Relaxed structures: Sc2Ga2AlN5

In Sc2Ga2AlN5, every Al atom was replaced by Y or Sb. Each began in the structure of Sc2Ga2AlN5, and the atoms and the lattice relaxed within its symmetry.

Sc2Ga2SbN5 (I-4m2), held on the lattice of Sc2Ga2AlN5, relaxed in PBEsol:
{"group": "I-4m2", "cell": {"a": 3.26, "c": 23.125}, "sites": [["Ga", "4e", 0, 0, 0.2069], ["N", "2d", 0, 0.5, 0.75], ["N", "4f", 0, 0.5, 0.1641], ["N", "4f", 0, 0.5, 0.562], ["Sb", "2a", 0, 0, 0], ["Sc", "4e", 0, 0, 0.3861]]}
